Relaxed structures: Pb4Sn4SeTe7

Hydrostatic pressure was applied to Pb4Sn4SeTe7. The atoms and the lattice relaxed at each pressure.

Pb4Sn4SeTe7 (R3m), relaxed in PBEsol (VASP):
{"group": "R3m", "cell": {"a": 4.472, "c": 87.653}, "sites": [["Pb", "3a", 0, 0, 0.0605], ["Pb", "3a", 0, 0, 0.5631], ["Pb", "3a", 0, 0, 0.6891], ["Pb", "3a", 0, 0, 0.8118], ["Se", "3a", 0, 0, 0.3747], ["Sn", "3a", 0, 0, 0.1875], ["Sn", "3a", 0, 0, 0.3133], ["Sn", "3a", 0, 0, 0.4361], ["Sn", "3a", 0, 0, 0.9389], ["Te", "3a", 0, 0, 0.0003], ["Te", "3a", 0, 0, 0.1233], ["Te", "3a", 0, 0, 0.2516], ["Te", "3a", 0, 0, 0.5003], ["Te", "3a", 0, 0, 0.6259], ["Te", "3a", 0, 0, 0.749], ["Te", "3a", 0, 0, 0.8746]]}

Pb4Sn4SeTe7 (R3m), at 1.5 GPa, relaxed in r2SCAN (VASP):
{"group": "R3m", "cell": {"a": 4.485, "c": 87.901}, "sites": [["Pb", "3a", 0, 0, 0.0605], ["Pb", "3a", 0, 0, 0.5632], ["Pb", "3a", 0, 0, 0.6891], ["Pb", "3a", 0, 0, 0.8119], ["Se", "3a", 0, 0, 0.3746], ["Sn", "3a", 0, 0, 0.1875], ["Sn", "3a", 0, 0, 0.3133], ["Sn", "3a", 0, 0, 0.4362], ["Sn", "3a", 0, 0, 0.9389], ["Te", "3a", 0, 0, 0.0003], ["Te", "3a", 0, 0, 0.1233], ["Te", "3a", 0, 0, 0.2516], ["Te", "3a", 0, 0, 0.5003], ["Te", "3a", 0, 0, 0.6259], ["Te", "3a", 0, 0, 0.749], ["Te", "3a", 0, 0, 0.8745]]}

Pb4Sn4SeTe7 (R3m), at 1.5 GPa, relaxed in PBEsol (VASP):
{"group": "R3m", "cell": {"a": 4.427, "c": 86.781}, "sites": [["Pb", "3a", 0, 0, 0.1882], ["Pb", "3a", 0, 0, 0.3109], ["Pb", "3a", 0, 0, 0.4369], ["Pb", "3a", 0, 0, 0.9396], ["Se", "3a", 0, 0, 0.6253], ["Sn", "3a", 0, 0, 0.0611], ["Sn", "3a", 0, 0, 0.5639], ["Sn", "3a", 0, 0, 0.6867], ["Sn", "3a", 0, 0, 0.8126], ["Te", "3a", 0, 0, 0.1254], ["Te", "3a", 0, 0, 0.251], ["Te", "3a", 0, 0, 0.3741], ["Te", "3a", 0, 0, 0.4997], ["Te", "3a", 0, 0, 0.7484], ["Te", "3a", 0, 0, 0.8767], ["Te", "3a", 0, 0, 0.9996]]}

Pb4Sn4SeTe7 (R3m), at 3 GPa, relaxed in r2SCAN (VASP):
{"group": "R3m", "cell": {"a": 4.444, "c": 87.07}, "sites": [["Pb", "3a", 0, 0, 0.0604], ["Pb", "3a", 0, 0, 0.5631], ["Pb", "3a", 0, 0, 0.689], ["Pb", "3a", 0, 0, 0.8118], ["Se", "3a", 0, 0, 0.3747], ["Sn", "3a", 0, 0, 0.1875], ["Sn", "3a", 0, 0, 0.3133], ["Sn", "3a", 0, 0, 0.4361], ["Sn", "3a", 0, 0, 0.9388], ["Te", "3a", 0, 0, 0.0003], ["Te", "3a", 0, 0, 0.1233], ["Te", "3a", 0, 0, 0.2516], ["Te", "3a", 0, 0, 0.5004], ["Te", "3a", 0, 0, 0.6259], ["Te", "3a", 0, 0, 0.749], ["Te", "3a", 0, 0, 0.8746]]}

Pb4Sn4SeTe7 (R3m), at 3 GPa, relaxed in PBEsol (VASP):
{"group": "R3m", "cell": {"a": 4.387, "c": 86.044}, "sites": [["Pb", "3a", 0, 0, 0.1882], ["Pb", "3a", 0, 0, 0.3109], ["Pb", "3a", 0, 0, 0.4369], ["Pb", "3a", 0, 0, 0.9396], ["Se", "3a", 0, 0, 0.6253], ["Sn", "3a", 0, 0, 0.0611], ["Sn", "3a", 0, 0, 0.5639], ["Sn", "3a", 0, 0, 0.6867], ["Sn", "3a", 0, 0, 0.8125], ["Te", "3a", 0, 0, 0.1254], ["Te", "3a", 0, 0, 0.251], ["Te", "3a", 0, 0, 0.374], ["Te", "3a", 0, 0, 0.4997], ["Te", "3a", 0, 0, 0.7483], ["Te", "3a", 0, 0, 0.8767], ["Te", "3a", 0, 0, 0.9996]]}

Pb4Sn4SeTe7 (R3m), at 6 GPa, relaxed in r2SCAN (VASP):
{"group": "R3m", "cell": {"a": 4.374, "c": 85.669}, "sites": [["Pb", "3a", 0, 0, 0.1882], ["Pb", "3a", 0, 0, 0.3109], ["Pb", "3a", 0, 0, 0.4369], ["Pb", "3a", 0, 0, 0.9396], ["Se", "3a", 0, 0, 0.6253], ["Sn", "3a", 0, 0, 0.0611], ["Sn", "3a", 0, 0, 0.5639], ["Sn", "3a", 0, 0, 0.6867], ["Sn", "3a", 0, 0, 0.8125], ["Te", "3a", 0, 0, 0.1255], ["Te", "3a", 0, 0, 0.251], ["Te", "3a", 0, 0, 0.374], ["Te", "3a", 0, 0, 0.4996], ["Te", "3a", 0, 0, 0.7483], ["Te", "3a", 0, 0, 0.8767], ["Te", "3a", 0, 0, 0.9997]]}

Pb4Sn4SeTe7 (R3m), at 6 GPa, relaxed in PBEsol (VASP):
{"group": "R3m", "cell": {"a": 4.321, "c": 84.723}, "sites": [["Pb", "3a", 0, 0, 0.0603], ["Pb", "3a", 0, 0, 0.5631], ["Pb", "3a", 0, 0, 0.6891], ["Pb", "3a", 0, 0, 0.8117], ["Se", "3a", 0, 0, 0.3747], ["Sn", "3a", 0, 0, 0.1874], ["Sn", "3a", 0, 0, 0.3133], ["Sn", "3a", 0, 0, 0.436], ["Sn", "3a", 0, 0, 0.9389], ["Te", "3a", 0, 0, 0.0004], ["Te", "3a", 0, 0, 0.1232], ["Te", "3a", 0, 0, 0.2517], ["Te", "3a", 0, 0, 0.5003], ["Te", "3a", 0, 0, 0.626], ["Te", "3a", 0, 0, 0.749], ["Te", "3a", 0, 0, 0.8746]]}
